Monoclinic Ni3Cl5Br from first principles

The starting structure is that of NiCl2 (R-3m), with 1/6 of the Cl replaced by Br in one ordered arrangement.

How was it computed?
rev-vdW-DF2: plane-wave DFT (VASP), gave the structure

Computing times, on virtual CPUs of a shared server
Method | k-points | One run
rev-vdW-DF2 (VASP) | 7×4×7 | 4.2 min on 8 CPUs
One run is the wall time to compute the 9-atom cell from scratch, at fixed geometry with those k-points, plus any analysis of its bands, orbitals and charges, which differs between methods.

The formation energy's elemental references include the Br2 molecule. The spins were started parallel, and another order may lie lower.

What does the calculation predict?
Method | Band gap (eV) | Formation energy (eV/atom) | Spin moment per atom (μB) | Volume per atom (Å³)
rev-vdW-DF2 | 0.63 | −0.730 | 0.67 | 20.14

In rev-vdW-DF2 the valence edge is mainly Ni d, Br p and Cl p; the conduction edge is mainly Ni d.

Where are the atoms?
The crystal is monoclinic (Cm). Its primitive cell in extended XYZ format, in Å:
9
Lattice="0 3.484 0 -1.8179 0 6.7818 7.6331 -1.742 0.1387" pbc="T T T"
Cl 1.617 0 3.929
Cl 6.189 0 5.294
Cl 3.528 1.742 6.187
Cl 2.283 0 0.705
Cl 4.246 1.742 2.992
Ni 5.815 1.742 6.885
Ni 1.961 1.742 2.321
Ni 3.898 0 4.598
Br 7.172 0 1.831